Tetragonal Y2O2BrI from first principles

The starting structure is a calculated one from the Open Quantum Materials Database.

How was it computed?
Structure relaxed by HSE06+D3 in the program VASP. Also run on that structure: TPSS (Quantum ESPRESSO). Relaxed separately: r2SCAN+D3(BJ) (our DFT code) and the machine-learned potential MACE-MPA-0+D3(BJ).

Computing times, on virtual CPUs of a shared AMD EPYC server
Method | k-points | One run
HSE06+D3 (VASP) | 3×3×2 | not given
r2SCAN+D3(BJ) (our DFT code) | 6×6×3 | 22 s on 1 CPU
TPSS (Quantum ESPRESSO) | 6×6×3 | not given
HLE17 (VASP) | 6×6×3 | not given
N12-SX (VASP) | 4×4×2 | not given
HSE06+BSE (VASP) | 7×7×3 | not given
MACE-MPA-0+D3(BJ) | n/a | under 1 s on 1 CPU
One run is the wall time to compute the 6-atom cell from scratch, at fixed geometry with those k-points, plus any analysis of its bands, orbitals and charges, which differs between methods. Semilocal runs correct the energies, forces and stresses of HSE06+D3 (VASP) for a coarse k-mesh, and a single run's time leaves them out. The time of a method with +BSE in its name includes its semilocal bands and screening, but not the run whose gap it borrows.

Spin-orbit coupling is left out of the properties listed below, though the crystal holds I. The formation energy's elemental references include the Br2 molecule and the I2 molecule. HSE06+D3 (VASP): In tests on layered crystals, this functional mostly had a layer's own lattice within 1%, but put the layers 2 to 3% too far apart. The HSE06+D3 k-mesh is coarse, which can put its gap about 0.1 eV off.

Where are the atoms?
Tetragonal, P4mm (No. 99), with a = 3.864 Å, c = 9.014 Å
O 2c (0, 1/2, 0.132)
Br 1b (1/2, 1/2, 0.827)
Y 1a (0, 0, 0.010), 1b (1/2, 1/2, 0.254)
I 1a (0, 0, 0.466)

What is known of its stability?
At 0 K, HSE06+D3 finds no imaginary vibration at the zone centre.

What does the calculation predict?
Property | Method and value
Band gap (eV) | HSE06+D3 gives 4.51, r2SCAN+D3(BJ) gives 3.99, TPSS gives 3.70
Formation energy (eV/atom) | r2SCAN+D3(BJ) gives −3.268, MACE-MPA-0+D3(BJ) gives −3.120
Volume per atom (Å³) | HSE06+D3 gives 22.44, r2SCAN+D3(BJ) gives 21.96, MACE-MPA-0+D3(BJ) gives 20.82
Bulk modulus (GPa) | MACE-MPA-0+D3(BJ) gives 56
Harmonic-mean electron mass (m_e) | r2SCAN+D3(BJ) gives 1.754
Harmonic-mean hole mass (m_e) | r2SCAN+D3(BJ) gives 0.73
Shear modulus (GPa) | MACE-MPA-0+D3(BJ) gives 39

In HSE06+D3 the gap is indirect. All-electron LDA in the program FLEUR disagrees on the harmonic-mean electron mass, giving 0.482 m_e. rVV10 in our DFT code disagrees on the harmonic-mean electron mass, giving 0.509 m_e. Excitons were added by the Bethe-Salpeter equation (HSE06+BSE, in VASP), on PBEsol bands moved rigidly to the gap of HSE06+D3. The equation's k-mesh and limited bands can put its refractive index 5% off, or 10% near the absorption edge. HSE06's gap is often 1 to 3 eV too narrow in a wide-gap crystal, and about 1 eV in a thin film, which puts the excitons too low by as much, and an index up to 15% too high. In HSE06+BSE, the mean refractive index at 589 nm is 2.28.